Relaxed structures: Mg4SeTe3

Biaxial strain was applied to Mg4SeTe3 in the (0001) plane. Positive strain is tensile. Indices refer to the conventional cell of the ordered crystal (R3m). The atoms and the rest of the lattice relaxed, so that the only stress is the imposed one.

Mg4SeTe3 (R3m), relaxed in PBEsol+D3 (SIESTA):
{"group": "R3m", "cell": {"a": 4.451, "c": 43.586}, "sites": [["Mg", "3a", 0, 0, 0.0002], ["Mg", "3a", 0, 0, 0.2472], ["Mg", "3a", 0, 0, 0.4942], ["Mg", "3a", 0, 0, 0.741], ["Se", "3a", 0, 0, 0.6821], ["Te", "3a", 0, 0, 0.1835], ["Te", "3a", 0, 0, 0.4305], ["Te", "3a", 0, 0, 0.9365]]}

Mg4SeTe3 (R3m), -0.8% biaxial strain in the (0001) plane, relaxed in r2SCAN (our DFT code):
{"group": "R3m", "cell": {"a": 4.442, "c": 44.237}, "sites": [["Mg", "3a", 0, 0, 0.0002], ["Mg", "3a", 0, 0, 0.2591], ["Mg", "3a", 0, 0, 0.5061], ["Mg", "3a", 0, 0, 0.7531], ["Se", "3a", 0, 0, 0.3173], ["Te", "3a", 0, 0, 0.0634], ["Te", "3a", 0, 0, 0.5692], ["Te", "3a", 0, 0, 0.8163]]}

Mg4SeTe3 (R3m), -0.8% biaxial strain in the (0001) plane, relaxed in PBEsol (our DFT code):
{"group": "R3m", "cell": {"a": 4.425, "c": 44.104}, "sites": [["Mg", "3a", 0, 0, 0.0001], ["Mg", "3a", 0, 0, 0.2592], ["Mg", "3a", 0, 0, 0.5061], ["Mg", "3a", 0, 0, 0.7531], ["Se", "3a", 0, 0, 0.3175], ["Te", "3a", 0, 0, 0.0632], ["Te", "3a", 0, 0, 0.5692], ["Te", "3a", 0, 0, 0.8162]]}

Mg4SeTe3 (R3m), -0.8% biaxial strain in the (0001) plane, relaxed in PBEsol+D3 (SIESTA):
{"group": "R3m", "cell": {"a": 4.415, "c": 43.923}, "sites": [["Mg", "3a", 0, 0, 0], ["Mg", "3a", 0, 0, 0.2592], ["Mg", "3a", 0, 0, 0.5061], ["Mg", "3a", 0, 0, 0.7531], ["Se", "3a", 0, 0, 0.3176], ["Te", "3a", 0, 0, 0.0632], ["Te", "3a", 0, 0, 0.5693], ["Te", "3a", 0, 0, 0.8162]]}

Mg4SeTe3 (R3m), -1.6% biaxial strain in the (0001) plane, relaxed in r2SCAN (our DFT code):
{"group": "R3m", "cell": {"a": 4.406, "c": 44.507}, "sites": [["Mg", "3a", 0, 0, 0.0004], ["Mg", "3a", 0, 0, 0.2593], ["Mg", "3a", 0, 0, 0.5063], ["Mg", "3a", 0, 0, 0.7534], ["Se", "3a", 0, 0, 0.3171], ["Te", "3a", 0, 0, 0.0631], ["Te", "3a", 0, 0, 0.569], ["Te", "3a", 0, 0, 0.816]]}

Mg4SeTe3 (R3m), -1.6% biaxial strain in the (0001) plane, relaxed in PBEsol (our DFT code):
{"group": "R3m", "cell": {"a": 4.389, "c": 44.4}, "sites": [["Mg", "3a", 0, 0, 0.0004], ["Mg", "3a", 0, 0, 0.2594], ["Mg", "3a", 0, 0, 0.5063], ["Mg", "3a", 0, 0, 0.7534], ["Se", "3a", 0, 0, 0.3173], ["Te", "3a", 0, 0, 0.063], ["Te", "3a", 0, 0, 0.5689], ["Te", "3a", 0, 0, 0.816]]}

Mg4SeTe3 (R3m), -1.6% biaxial strain in the (0001) plane, relaxed in PBEsol+D3 (SIESTA):
{"group": "R3m", "cell": {"a": 4.379, "c": 44.25}, "sites": [["Mg", "3a", 0, 0, 0.0003], ["Mg", "3a", 0, 0, 0.2594], ["Mg", "3a", 0, 0, 0.5064], ["Mg", "3a", 0, 0, 0.7534], ["Se", "3a", 0, 0, 0.3173], ["Te", "3a", 0, 0, 0.0629], ["Te", "3a", 0, 0, 0.569], ["Te", "3a", 0, 0, 0.8159]]}

Mg4SeTe3 (R3m), -2.4% biaxial strain in the (0001) plane, relaxed in r2SCAN (our DFT code):
{"group": "R3m", "cell": {"a": 4.37, "c": 44.779}, "sites": [["Mg", "3a", 0, 0, 0.2464], ["Mg", "3a", 0, 0, 0.4935], ["Mg", "3a", 0, 0, 0.7405], ["Mg", "3a", 0, 0, 0.9994], ["Se", "3a", 0, 0, 0.6831], ["Te", "3a", 0, 0, 0.1842], ["Te", "3a", 0, 0, 0.4313], ["Te", "3a", 0, 0, 0.9371]]}

Mg4SeTe3 (R3m), -2.4% biaxial strain in the (0001) plane, relaxed in PBEsol (our DFT code):
{"group": "R3m", "cell": {"a": 4.354, "c": 44.693}, "sites": [["Mg", "3a", 0, 0, 0.2464], ["Mg", "3a", 0, 0, 0.4934], ["Mg", "3a", 0, 0, 0.7403], ["Mg", "3a", 0, 0, 0.9994], ["Se", "3a", 0, 0, 0.6829], ["Te", "3a", 0, 0, 0.1843], ["Te", "3a", 0, 0, 0.4313], ["Te", "3a", 0, 0, 0.9372]]}

Mg4SeTe3 (R3m), -2.4% biaxial strain in the (0001) plane, relaxed in PBEsol+D3 (SIESTA):
{"group": "R3m", "cell": {"a": 4.343, "c": 44.57}, "sites": [["Mg", "3a", 0, 0, 0.0006], ["Mg", "3a", 0, 0, 0.2596], ["Mg", "3a", 0, 0, 0.5066], ["Mg", "3a", 0, 0, 0.7537], ["Se", "3a", 0, 0, 0.3171], ["Te", "3a", 0, 0, 0.0627], ["Te", "3a", 0, 0, 0.5687], ["Te", "3a", 0, 0, 0.8157]]}

Mg4SeTe3 (R3m), -2.4% biaxial strain in the (0001) plane, other dimensions held, relaxed in r2SCAN (our DFT code):
{"group": "R3m", "cell": {"a": 4.37, "c": 43.968}, "sites": [["Mg", "3a", 0, 0, 0.2467], ["Mg", "3a", 0, 0, 0.4937], ["Mg", "3a", 0, 0, 0.7406], ["Mg", "3a", 0, 0, 0.9997], ["Se", "3a", 0, 0, 0.6827], ["Te", "3a", 0, 0, 0.184], ["Te", "3a", 0, 0, 0.431], ["Te", "3a", 0, 0, 0.9369]]}

Mg4SeTe3 (R3m), -2.4% biaxial strain in the (0001) plane, other dimensions held, relaxed in PBEsol (our DFT code):
{"group": "R3m", "cell": {"a": 4.354, "c": 43.807}, "sites": [["Mg", "3a", 0, 0, 0.2467], ["Mg", "3a", 0, 0, 0.4937], ["Mg", "3a", 0, 0, 0.7405], ["Mg", "3a", 0, 0, 0.9999], ["Se", "3a", 0, 0, 0.6825], ["Te", "3a", 0, 0, 0.184], ["Te", "3a", 0, 0, 0.431], ["Te", "3a", 0, 0, 0.9371]]}

Mg4SeTe3 (R3m), -2.4% biaxial strain in the (0001) plane, other dimensions held, relaxed in PBEsol+D3 (SIESTA):
{"group": "R3m", "cell": {"a": 4.343, "c": 43.595}, "sites": [["Mg", "3a", 0, 0, 0], ["Mg", "3a", 0, 0, 0.2595], ["Mg", "3a", 0, 0, 0.5064], ["Mg", "3a", 0, 0, 0.7532], ["Se", "3a", 0, 0, 0.3176], ["Te", "3a", 0, 0, 0.0628], ["Te", "3a", 0, 0, 0.5691], ["Te", "3a", 0, 0, 0.816]]}
